Orthorhombic TaNbB4 from first principles

TaNbB4 was modelled from TaB2 (P6/mmm) by making a 2 + 2 superlattice of Ta and Nb (10-10) planes.

We optimised the atoms and lattice with plane-wave r2SCAN in our DFT code, keeping the symmetry. For comparison we relaxed it with PBEsol (our DFT code).

Computing times, on virtual CPUs of a shared AMD EPYC server
Method | k-points | One run
r2SCAN (our DFT code) | 10×9×3 | 61 s on 1 CPU
PBEsol (our DFT code) | 10×9×3 | 21 s on 1 CPU
r2SCAN+rVV10 (VASP) | 10×9×3 | not given
sX-LDA (VASP) | 10×10×4 | not given
PBEsol+DMFT (w2dynamics) | 12×10×4 | not given
One run is the wall time to compute the 12-atom cell from scratch, at fixed geometry with those k-points, plus any analysis of its bands, orbitals and charges, which differs between methods. sX-LDA (VASP) takes its exact exchange from every second k-point along each axis. DMFT's k-points and times are for primitive cells, which can have fewer atoms, and one run covers its bands and all the iterations of its loop.

The resistivity is only the part that phonons cause in a perfect, ordered crystal, by the Boltzmann equation with harmonic phonons and no thermal expansion. In tests, half of 74 compounds measured 1.1 to 2 times r2SCAN's value, or 1.2 to 2.1 times PBEsol's, in part from their defects. A quarter measured more, carbides often several times as much, and a few about a third less than was computed. Spin-orbit coupling is left out, and can matter with Ta: in tests with Ta, W, Re, Ir and Pt, leaving it out put the resistivity 4 to 36% low. The mean over directions is the inverse of the mean conductivity, and is near a polycrystal's value.

The crystal is orthorhombic, Pmma (No. 51), with a = 3.094 Å, b = 3.316 Å, c = 10.725 Å. Its sites are B 2f (3/4, 1/2, 0.0418), 2f (1/4, 1/2, 0.4583), 2f (3/4, 1/2, 0.2089), 2f (1/4, 1/2, 0.2924); Nb 2e (1/4, 0, 0.1253); Ta 2e (1/4, 0, 0.6248).

At 0 K, r2SCAN finds no imaginary vibration in a supercell of 384 atoms.

Method | Formation energy (eV/atom) | Volume per atom (Å³) | Resistivity from phonons at 300 K (mean over directions), in μΩ cm | Bulk modulus (GPa)
r2SCAN | −0.723 | 9.17 | 11.4 | n/a
PBEsol | −0.757 | 9.06 | 9.6 | 311

It has no band gap in r2SCAN, and the states at the Fermi level are mainly Nb d, Ta d and B p. It has none in sX-LDA either. Dynamical mean-field theory (PBEsol+DMFT in w2dynamics; U = 3 eV and J = 0.48 eV on Nb d) describes the paramagnet at 600 K. Such results depend on U and J. The paramagnet is a Fermi liquid. It has a mass enhancement of 1.0 and no large unscreened d moment.